Relaxed structures: Pt3SSe5

A uniaxial stress strained Pt3SSe5 along [11-20]. Positive strain is tensile. The atoms and the rest of the lattice relaxed, so that the only stress is the imposed one.

Pt3SSe5 (P3m1), -0.5% uniaxial strain along [11-20], relaxed in PBE+D3(BJ) (VASP):
{"group": "Cm", "cell": {"a": 6.489, "b": 3.722, "c": 14.371, "beta": 90.21}, "sites": [["Pt", "2a", 0, 0, 0.6655], ["Pt", "2a", 0.0001, 0, 0.3267], ["Pt", "2a", 0.4999, 0.5, 0.0049], ["S", "2a", 0.1666, 0.5, 0.2463], ["Se", "2a", 0.1666, 0.5, 0.9147], ["Se", "2a", 0.1666, 0.5, 0.575], ["Se", "2a", 0.3333, 0, 0.0953], ["Se", "2a", 0.3334, 0, 0.756], ["Se", "2a", 0.3335, 0, 0.4157]]}

Pt3SSe5 (P3m1), -0.5% uniaxial strain along [11-20], relaxed in rev-vdW-DF2 (CP2K):
{"group": "Cm", "cell": {"a": 6.511, "b": 3.735, "c": 15.438, "beta": 90.23}, "sites": [["Pt", "2a", 0, 0, 0.6658], ["Pt", "2a", 0.0002, 0, 0.3251], ["Pt", "2a", 0.4998, 0.5, 0.0062], ["S", "2a", 0.1665, 0.5, 0.2487], ["Se", "2a", 0.1664, 0.5, 0.92], ["Se", "2a", 0.1665, 0.5, 0.5795], ["Se", "2a", 0.3333, 0, 0.0923], ["Se", "2a", 0.3335, 0, 0.7521], ["Se", "2a", 0.3337, 0, 0.4103]]}

Pt3SSe5 (P3m1), -1% uniaxial strain along [11-20], relaxed in PBE+D3(BJ) (VASP):
{"group": "Cm", "cell": {"a": 6.499, "b": 3.703, "c": 14.407, "beta": 90.42}, "sites": [["Pt", "2a", 0, 0, 0.6655], ["Pt", "2a", 0.0003, 0, 0.3266], ["Pt", "2a", 0.4998, 0.5, 0.005], ["S", "2a", 0.1665, 0.5, 0.2462], ["Se", "2a", 0.1664, 0.5, 0.9147], ["Se", "2a", 0.1666, 0.5, 0.5749], ["Se", "2a", 0.3332, 0, 0.0954], ["Se", "2a", 0.3335, 0, 0.756], ["Se", "2a", 0.3337, 0, 0.4157]]}

Pt3SSe5 (P3m1), -1% uniaxial strain along [11-20], relaxed in rev-vdW-DF2 (CP2K):
{"group": "Cm", "cell": {"a": 6.52, "b": 3.717, "c": 15.496, "beta": 90.46}, "sites": [["Pt", "2a", 0, 0, 0.6659], ["Pt", "2a", 0.0004, 0, 0.325], ["Pt", "2a", 0.4996, 0.5, 0.0063], ["S", "2a", 0.1665, 0.5, 0.2486], ["Se", "2a", 0.1661, 0.5, 0.9201], ["Se", "2a", 0.1664, 0.5, 0.5796], ["Se", "2a", 0.3332, 0, 0.0923], ["Se", "2a", 0.3336, 0, 0.7521], ["Se", "2a", 0.334, 0, 0.4101]]}

Pt3SSe5 (P3m1), -1.5% uniaxial strain along [11-20], relaxed in PBE+D3(BJ) (VASP):
{"group": "Cm", "cell": {"a": 6.509, "b": 3.685, "c": 14.446, "beta": 90.64}, "sites": [["Pt", "2a", 0.0005, 0, 0.3265], ["Pt", "2a", 0.4996, 0.5, 0.005], ["Pt", "2a", 0.5, 0.5, 0.6655], ["S", "2a", 0.1665, 0.5, 0.2461], ["Se", "2a", 0.1662, 0.5, 0.9147], ["Se", "2a", 0.1665, 0.5, 0.575], ["Se", "2a", 0.3331, 0, 0.0954], ["Se", "2a", 0.3336, 0, 0.7561], ["Se", "2a", 0.3341, 0, 0.4157]]}

Pt3SSe5 (P3m1), -1.5% uniaxial strain along [11-20], relaxed in rev-vdW-DF2 (CP2K):
{"group": "Cm", "cell": {"a": 6.529, "b": 3.698, "c": 15.557, "beta": 90.7}, "sites": [["Pt", "2a", 0.0011, 0, 0.3248], ["Pt", "2a", 0.4994, 0.5, 0.0064], ["Pt", "2a", 0.4996, 0.5, 0.6659], ["S", "2a", 0.1668, 0.5, 0.2485], ["Se", "2a", 0.1657, 0.5, 0.9203], ["Se", "2a", 0.1659, 0.5, 0.5797], ["Se", "2a", 0.3332, 0, 0.0923], ["Se", "2a", 0.3335, 0, 0.7521], ["Se", "2a", 0.3349, 0, 0.4099]]}

Pt3SSe5 (P3m1), -1.5% uniaxial strain along [11-20], other dimensions held, relaxed in PBE+D3(BJ) (VASP):
{"group": "Cm", "cell": {"a": 6.479, "b": 3.685, "c": 14.335, "beta": 90.0}, "sites": [["Pt", "2a", 0.0004, 0, 0.3265], ["Pt", "2a", 0.4998, 0.5, 0.005], ["Pt", "2a", 0.4999, 0.5, 0.6655], ["S", "2a", 0.1678, 0.5, 0.2455], ["Se", "2a", 0.1678, 0.5, 0.9139], ["Se", "2a", 0.1679, 0.5, 0.5742], ["Se", "2a", 0.3318, 0, 0.0962], ["Se", "2a", 0.332, 0, 0.7569], ["Se", "2a", 0.3325, 0, 0.4164]]}

Pt3SSe5 (P3m1), -1.5% uniaxial strain along [11-20], other dimensions held, relaxed in rev-vdW-DF2 (CP2K):
{"group": "Cm", "cell": {"a": 6.502, "b": 3.698, "c": 15.378, "beta": 90.0}, "sites": [["Pt", "2a", 0.0005, 0, 0.3253], ["Pt", "2a", 0.4997, 0.5, 0.6658], ["Pt", "2a", 0.4999, 0.5, 0.006], ["S", "2a", 0.168, 0.5, 0.2481], ["Se", "2a", 0.1678, 0.5, 0.5785], ["Se", "2a", 0.168, 0.5, 0.9189], ["Se", "2a", 0.3317, 0, 0.753], ["Se", "2a", 0.3319, 0, 0.093], ["Se", "2a", 0.3325, 0, 0.4115]]}
